Relaxed structures: Cd4SSeTe2

One point defect at a time was put into Cd4SSeTe2: Te-on-S antisite; Cd-on-Te antisite; F interstitial. The perfect cell has 32 atoms. Its lattice was held, and the atoms relaxed.

A neutral Te-on-S antisite in Cd4SSeTe2 (Amm2), 32-atom cell, relaxed in r2SCAN:
{"group": "Imm2", "cell": {"a": 8.905, "b": 17.804, "c": 12.504}, "sites": [["Cd", "4c", 0.2409, 0.5, 0.7493], ["Cd", "4c", 0.244, 0.5, 0.2378], ["Cd", "4d", 0, 0.1252, 0.5103], ["Cd", "4d", 0, 0.1351, 0.0014], ["Cd", "4d", 0, 0.3749, 0.5083], ["Cd", "4d", 0, 0.3755, 0.0206], ["Cd", "8e", 0.242, 0.2473, 0.2362], ["S", "2b", 0, 0.5, 0.1264], ["S", "4d", 0, 0.2504, 0.1243], ["Se", "2a", 0, 0, 0.6262], ["Se", "2b", 0, 0.5, 0.6248], ["Se", "4d", 0, 0.2511, 0.6262], ["Te", "2a", 0, 0, 0.1216], ["Te", "8e", 0.2458, 0.3733, 0.8802], ["Te", "8e", 0.2467, 0.3732, 0.3698]]}

A neutral Te-on-S antisite in Cd4SSeTe2 (Amm2), 32-atom cell, relaxed in PBEsol:
{"group": "Imm2", "cell": {"a": 8.815, "b": 17.624, "c": 12.397}, "sites": [["Cd", "4c", 0.2411, 0.5, 0.7492], ["Cd", "4c", 0.2438, 0.5, 0.2381], ["Cd", "4d", 0, 0.125, 0.5098], ["Cd", "4d", 0, 0.1352, 0.0016], ["Cd", "4d", 0, 0.3747, 0.5085], ["Cd", "4d", 0, 0.3756, 0.0205], ["Cd", "8e", 0.2417, 0.2475, 0.2362], ["S", "2b", 0, 0.5, 0.1265], ["S", "4d", 0, 0.2505, 0.1242], ["Se", "2a", 0, 0, 0.6263], ["Se", "2b", 0, 0.5, 0.6248], ["Se", "4d", 0, 0.2508, 0.6263], ["Te", "2a", 0, 0, 0.1214], ["Te", "8e", 0.2456, 0.3732, 0.88], ["Te", "8e", 0.2466, 0.3732, 0.37]]}

A neutral Cd-on-Te antisite in Cd4SSeTe2 (Amm2), 32-atom cell, relaxed in r2SCAN:
32
Lattice="0 -8.9045 0 8.9018 -4.4523 6.2521 -8.9018 -4.4523 6.2521" pbc="T T T"
Te 2.225 -2.241 1.825
Cd -0.309 -11.158 3.168
Cd -4.489 -6.617 3.232
Cd -0.034 -6.559 3.173
Cd 4.485 -6.559 3.173
Cd -5.154 -11.279 3.697
Se -0.098 -8.859 4.567
Se 4.549 -8.859 4.567
S -0.094 -4.405 4.576
S 4.545 -4.405 4.576
Se -4.469 -8.842 4.744
S -4.462 -4.603 4.846
Cd 2.225 -4.484 5.723
Cd 2.225 -8.981 5.766
Cd -2.186 -4.551 6.127
Cd 6.637 -4.551 6.127
Cd -6.676 -8.768 6.229
Cd -2.227 -8.794 6.205
Cd 6.678 -8.794 6.205
Cd -6.676 -4.62 6.221
Cd 2.225 -6.592 7.52
Te -2.18 -11.135 7.749
Te 2.225 -11.122 7.661
Te 6.631 -11.135 7.749
Te -6.676 -11.137 7.765
Te -1.719 -6.663 7.964
Te 6.17 -6.663 7.964
Cd -4.142 -15.61 9.42
Cd 0.038 -11.069 9.484
Cd 0.704 -15.731 9.949
Se 0.018 -13.294 10.996
S 0.011 -9.055 11.098

A neutral Cd-on-Te antisite in Cd4SSeTe2 (Amm2), 32-atom cell, relaxed in PBEsol:
32
Lattice="0 -8.8146 0 8.812 -4.4073 6.1986 -8.812 -4.4073 6.1986" pbc="T T T"
Te 2.203 -2.218 1.809
Cd -0.026 -6.492 3.144
Cd 4.432 -6.492 3.144
Cd -0.307 -2.235 3.136
Cd -4.439 -6.552 3.206
Cd -5.106 -11.169 3.663
Se -0.098 -8.771 4.523
Se 4.504 -8.771 4.523
S -0.088 -4.362 4.541
S 4.494 -4.362 4.541
Se -4.416 -8.758 4.7
S -4.412 -4.558 4.803
Cd 2.203 -8.888 5.728
Cd 2.203 -4.406 5.683
Cd -2.161 -4.508 6.078
Cd 6.567 -4.508 6.078
Cd -6.609 -8.677 6.167
Cd -2.198 -8.7 6.157
Cd 6.604 -8.7 6.157
Cd -6.609 -4.571 6.161
Cd 2.203 -6.537 7.445
Te 2.203 -11.012 7.603
Te -6.609 -11.023 7.688
Te -2.16 -11.023 7.683
Te 6.566 -11.023 7.683
Te -1.686 -6.593 7.906
Te 6.092 -6.593 7.906
Cd -4.099 -6.642 9.334
Cd 0.033 -10.959 9.404
Cd 0.7 -15.576 9.862
Se 0.01 -13.165 10.898
S 0.006 -8.965 11.002

A neutral F interstitial in Cd4SSeTe2 (Amm2), 32-atom cell, relaxed in r2SCAN:
33
Lattice="0 -8.9045 0 8.9018 -4.4523 6.2521 -8.9018 -4.4523 6.2521" pbc="T T T"
Te 2.251 -6.752 1.595
Te -2.225 -6.745 1.615
Te 2.073 -2.277 1.676
Cd 4.443 -2.364 3.191
Cd -4.482 -6.665 3.309
Cd 0.031 -6.665 3.309
Cd 4.409 -6.662 3.399
Cd -4.227 -11.274 3.472
Cd -0.224 -11.274 3.472
Se 4.435 -9.018 4.681
Se -4.515 -8.909 4.733
Se 0.064 -8.909 4.733
S 4.44 -4.459 4.723
F -2.225 -11.282 4.753
S -4.527 -4.583 4.777
S 0.076 -4.583 4.777
Cd 6.676 -4.458 6.037
Cd -2.225 -4.363 6.03
Cd -2.225 -9.177 6.075
Cd 6.676 -9.011 6.105
Cd -6.709 -4.551 6.136
Cd 2.258 -4.551 6.136
Cd -6.709 -8.932 6.211
Cd 2.258 -8.932 6.211
Te -2.225 -6.756 7.727
Te 6.676 -6.722 7.686
Te 2.2 -11.204 7.847
Te 2.378 -6.729 7.928
Te -2.225 -11.21 8.035
Cd 0.007 -6.817 9.443
Cd 0.042 -11.114 9.652
Se 0.016 -13.47 10.933
S 0.011 -8.911 10.975

A neutral F interstitial in Cd4SSeTe2 (Amm2), 32-atom cell, relaxed in PBEsol:
33
Lattice="0 -8.8146 0 8.812 -4.4073 6.1986 -8.812 -4.4073 6.1986" pbc="T T T"
Te -2.203 -6.677 1.6
Te 2.23 -6.683 1.578
Te 2.054 -2.25 1.662
Cd 4.398 -2.342 3.168
Cd -4.439 -6.599 3.277
Cd 0.033 -6.599 3.277
Cd -4.2 -11.166 3.432
Cd -0.206 -11.166 3.432
Cd 4.37 -6.591 3.364
Se 4.39 -8.923 4.641
F -2.203 -11.172 4.714
Se -4.465 -8.823 4.689
Se 0.059 -8.823 4.689
S -4.479 -4.54 4.736
S 0.073 -4.54 4.736
S 4.396 -4.415 4.684
Cd -2.203 -9.06 6.042
Cd 6.609 -4.416 5.99
Cd -2.203 -4.339 5.992
Cd 6.609 -8.915 6.058
Cd -6.64 -4.504 6.08
Cd 2.234 -4.504 6.08
Cd -6.638 -8.837 6.157
Cd 2.232 -8.837 6.157
Te 6.609 -6.653 7.632
Te -2.203 -6.685 7.668
Te 2.176 -11.09 7.777
Te 2.352 -6.658 7.86
Te -2.203 -11.099 7.953
Cd 0.008 -6.749 9.367
Cd 0.036 -10.999 9.563
Se 0.016 -13.331 10.839
S 0.01 -8.822 10.883
